Relaxed structures: Ba3TaTi2O9

In Ba3TaTi2O9, every Ti atom was replaced by Zr, Sn or Hf. Each began in the structure of Ba3TaTi2O9, and the atoms and the lattice relaxed within its symmetry.

Ba3TaSn2O9 (P4/mmm), held on the lattice of Ba3TaTi2O9, relaxed in PBE (VASP):
{"group": "P4/mmm", "cell": {"a": 4.066, "c": 12.293}, "sites": [["Ba", "1c", 0.5, 0.5, 0], ["Ba", "2h", 0.5, 0.5, 0.3321], ["O", "1a", 0, 0, 0], ["O", "2e", 0, 0.5, 0.5], ["O", "2g", 0, 0, 0.3405], ["O", "4i", 0, 0.5, 0.1722], ["Sn", "2g", 0, 0, 0.1674], ["Ta", "1b", 0, 0, 0.5]]}
